Relaxed structures: Ca3NbN3

One point defect at a time was put into Ca3NbN3: Ca vacancy (5-fold site); Ca vacancy (4-fold site). The perfect cell has 28 atoms. Its lattice was held, and the atoms relaxed.

Ca3NbN3 (Cmcm), relaxed in r2SCAN+D3(BJ):
{"group": "Cmcm", "cell": {"a": 8.736, "b": 10.56, "c": 5.096}, "sites": [["Ca", "4c", 0, 0.107, 0.75], ["Ca", "8g", 0.2203, 0.3879, 0.75], ["N", "4c", 0, 0.1261, 0.25], ["N", "8g", 0.2044, 0.3823, 0.25], ["Nb", "4c", 0, 0.3092, 0.25]]}

A neutral Ca vacancy (5-fold site) in Ca3NbN3 (Cmcm), 28-atom cell, spin-polarized, relaxed in r2SCAN:
{"group": "Imm2", "cell": {"a": 8.767, "b": 10.253, "c": 10.629}, "sites": [["Ca", "2a", 0, 0, 0.9], ["Ca", "4c", 0.2208, 0.5, 0.6221], ["Ca", "4c", 0.2376, 0, 0.5987], ["Ca", "4d", 0, 0.2585, 0.0981], ["Ca", "8e", 0.2276, 0.2475, 0.3858], ["N", "2a", 0, 0, 0.1228], ["N", "2b", 0, 0.5, 0.1441], ["N", "4c", 0.1965, 0, 0.3799], ["N", "4c", 0.2016, 0.5, 0.3973], ["N", "4d", 0, 0.2297, 0.8655], ["N", "8e", 0.2054, 0.2471, 0.618], ["Nb", "2a", 0, 0, 0.3048], ["Nb", "2b", 0, 0.5, 0.3231], ["Nb", "4d", 0, 0.2341, 0.6873]]}

A neutral Ca vacancy (5-fold site) in Ca3NbN3 (Cmcm), 28-atom cell, spin-polarized, relaxed in PBEsol:
{"group": "Imm2", "cell": {"a": 8.707, "b": 10.177, "c": 10.535}, "sites": [["Ca", "2a", 0, 0, 0.8989], ["Ca", "4c", 0.2209, 0.5, 0.622], ["Ca", "4c", 0.2369, 0, 0.6005], ["Ca", "4d", 0, 0.2584, 0.0984], ["Ca", "8e", 0.2274, 0.2473, 0.3854], ["N", "2a", 0, 0, 0.1227], ["N", "2b", 0, 0.5, 0.1443], ["N", "4c", 0.1976, 0, 0.3811], ["N", "4c", 0.2036, 0.5, 0.3968], ["N", "4d", 0, 0.2301, 0.865], ["N", "8e", 0.2073, 0.2475, 0.6177], ["Nb", "2a", 0, 0, 0.3057], ["Nb", "2b", 0, 0.5, 0.3239], ["Nb", "4d", 0, 0.2351, 0.686]]}

A neutral Ca vacancy (5-fold site) in Ca3NbN3 (Cmcm), 28-atom cell, spin-polarized, relaxed in r2SCAN+D3(BJ):
{"group": "Imm2", "cell": {"a": 8.736, "b": 10.192, "c": 10.56}, "sites": [["Ca", "2a", 0, 0, 0.8996], ["Ca", "4c", 0.2209, 0.5, 0.6227], ["Ca", "4c", 0.2375, 0, 0.5996], ["Ca", "4d", 0, 0.2585, 0.098], ["Ca", "8e", 0.2277, 0.2474, 0.3854], ["N", "2a", 0, 0, 0.1228], ["N", "2b", 0, 0.5, 0.1438], ["N", "4c", 0.1977, 0, 0.38], ["N", "4c", 0.2029, 0.5, 0.3968], ["N", "4d", 0, 0.2304, 0.8655], ["N", "8e", 0.2065, 0.2475, 0.6181], ["Nb", "2a", 0, 0, 0.3055], ["Nb", "2b", 0, 0.5, 0.3235], ["Nb", "4d", 0, 0.2345, 0.6866]]}

A neutral Ca vacancy (4-fold site) in Ca3NbN3 (Cmcm), 28-atom cell, spin-polarized, relaxed in r2SCAN:
27
Lattice="4.3833 5.3146 5.1265 -4.3833 5.3146 5.1265 -4.3833 -5.3146 5.1265" pbc="T T T"
N 0.079 1.327 1.282
Ca -0.039 1.064 3.845
N -2.575 1.602 3.845
Nb -4.258 -2.04 6.224
N 1.741 4.205 6.192
Ca -2.417 1.303 6.36
N 0.079 1.327 6.408
N -1.662 3.945 6.415
Ca -1.913 6.303 6.441
Ca -4.645 4.199 6.477
Ca 1.967 6.617 6.456
N -2.642 -1.11 6.624
Nb 0.125 3.274 6.592
Ca -6.313 -1.327 8.971
Ca -2.515 -1.01 8.971
N -6.131 1.041 8.971
Ca 0.173 1.07 8.971
N -2.663 1.41 8.971
Nb -4.471 2.075 8.971
N -4.357 3.991 8.971
Ca -1.985 4.019 8.971
N -1.755 6.44 8.971
Nb -0.041 7.407 8.971
N -1.662 3.945 11.527
Ca -4.645 4.199 11.465
Ca -1.913 6.303 11.501
N -4.471 4.015 14.098

A neutral Ca vacancy (4-fold site) in Ca3NbN3 (Cmcm), 28-atom cell, spin-polarized, relaxed in PBEsol:
27
Lattice="4.3535 5.2677 5.0883 -4.3535 5.2677 5.0883 -4.3535 -5.2677 5.0883" pbc="T T T"
N 0.074 1.317 1.274
Ca -0.037 1.062 3.816
N -2.548 1.58 3.816
N 1.746 4.163 6.147
Nb -4.234 -2.015 6.179
Ca -2.404 1.285 6.312
N 0.074 1.317 6.358
N -1.668 3.917 6.363
Ca -4.591 4.155 6.425
Ca -1.901 6.264 6.39
Ca 1.949 6.553 6.409
Nb 0.12 3.253 6.542
N -2.608 -1.105 6.574
Ca -6.267 -1.314 8.904
Ca -2.497 -1.018 8.904
N -6.107 1.036 8.904
Ca 0.153 1.066 8.904
N -2.63 1.392 8.904
Nb -4.438 2.049 8.904
N -4.324 3.955 8.904
Ca -1.969 3.986 8.904
N -1.762 6.382 8.904
Nb -0.042 7.332 8.904
N -1.668 3.917 11.446
Ca -4.591 4.155 11.384
Ca -1.901 6.264 11.419
N -4.436 3.978 13.993

A neutral Ca vacancy (4-fold site) in Ca3NbN3 (Cmcm), 28-atom cell, spin-polarized, relaxed in r2SCAN+D3(BJ):
27
Lattice="4.3681 5.28 5.096 -4.3681 5.28 5.096 -4.3681 -5.28 5.096" pbc="T T T"
Ca -0.05 1.062 3.822
N -2.554 1.574 3.822
Nb -4.251 -2.017 6.173
N 1.751 4.156 6.165
Ca -2.408 1.278 6.324
N -4.299 -3.958 6.364
N 0.069 1.322 6.376
N -1.67 3.936 6.377
Ca -4.6 4.168 6.435
Ca -1.914 6.293 6.397
Ca 1.96 6.558 6.416
N -2.617 -1.124 6.575
Nb 0.117 3.263 6.567
Ca -6.287 -1.314 8.918
Ca -2.502 -1.039 8.918
N -6.121 1.043 8.918
Ca 0.151 1.064 8.918
N -2.644 1.384 8.918
Nb -4.452 2.054 8.918
N -4.34 3.965 8.918
Ca -1.981 4.008 8.918
N -1.768 6.416 8.918
Nb -0.035 7.347 8.918
Ca -4.6 4.168 11.401
Ca -1.914 6.293 11.439
N -1.67 3.936 11.459
N -4.445 3.983 14.014
